Relaxed structures: MnAl

The amount of Bi in MnAl was varied, by putting it in place of one Mn atom in cells of 32, 16 and 8 atoms. In each cell the atoms and the lattice relaxed.

Bi substituting for Mn in MnAl (P4/mmm), 6.25% Bi, spin-polarized, relaxed in PBEsol:
{"group": "I4/mmm", "cell": {"a": 7.705, "c": 14.387}, "sites": [["Al", "16n", 0, 0.249, 0.3745], ["Al", "16n", 0, 0.2629, 0.1353], ["Bi", "2a", 0, 0, 0], ["Mn", "2b", 0, 0, 0.5], ["Mn", "4c", 0, 0.5, 0], ["Mn", "4d", 0, 0.5, 0.25], ["Mn", "4e", 0, 0, 0.253], ["Mn", "8f", 0.25, 0.25, 0.25], ["Mn", "8h", 0.2486, 0.2486, 0.5]]}

Bi substituting for Mn in MnAl (P4/mmm), 6.25% Bi, spin-polarized, relaxed in HSE06 (doubtful):
{"group": "I4/mmm", "cell": {"a": 8.077, "c": 15.765}, "sites": [["Al", "16n", 0, 0.2479, 0.3719], ["Al", "16n", 0, 0.2617, 0.1326], ["Bi", "2a", 0, 0, 0], ["Mn", "2b", 0, 0, 0.5], ["Mn", "4c", 0, 0.5, 0], ["Mn", "4d", 0, 0.5, 0.25], ["Mn", "4e", 0, 0, 0.2481], ["Mn", "8f", 0.25, 0.25, 0.25], ["Mn", "8h", 0.2463, 0.2463, 0.5]]}

Bi substituting for Mn in MnAl (P4/mmm), 12.5% Bi, spin-polarized, relaxed in PBEsol:
{"group": "I4/mmm", "cell": {"a": 7.706, "c": 7.503}, "sites": [["Al", "16n", 0, 0.2612, 0.2724], ["Bi", "2a", 0, 0, 0], ["Mn", "2b", 0, 0, 0.5], ["Mn", "4c", 0, 0.5, 0], ["Mn", "8h", 0.2483, 0.2483, 0]]}

Bi substituting for Mn in MnAl (P4/mmm), 12.5% Bi, spin-polarized, relaxed in HSE06 (doubtful):
{"group": "I4/mmm", "cell": {"a": 8.124, "c": 8.064}, "sites": [["Al", "16n", 0, 0.2589, 0.2638], ["Bi", "2a", 0, 0, 0], ["Mn", "2b", 0, 0, 0.5], ["Mn", "4c", 0, 0.5, 0], ["Mn", "8h", 0.2489, 0.2489, 0.5]]}

Bi substituting for Mn in MnAl (P4/mmm), 25% Bi, spin-polarized, relaxed in PBEsol:
{"group": "I4/mmm", "cell": {"a": 5.619, "c": 7.807}, "sites": [["Al", "8f", 0.25, 0.25, 0.25], ["Bi", "2a", 0, 0, 0], ["Mn", "2b", 0, 0, 0.5], ["Mn", "4c", 0, 0.5, 0]]}

Bi substituting for Mn in MnAl (P4/mmm), 25% Bi, spin-polarized, relaxed in HSE06 (doubtful):
{"group": "I4/mmm", "cell": {"a": 5.977, "c": 8.302}, "sites": [["Al", "8f", 0.25, 0.25, 0.25], ["Bi", "2a", 0, 0, 0], ["Mn", "2b", 0, 0, 0.5], ["Mn", "4c", 0, 0.5, 0]]}
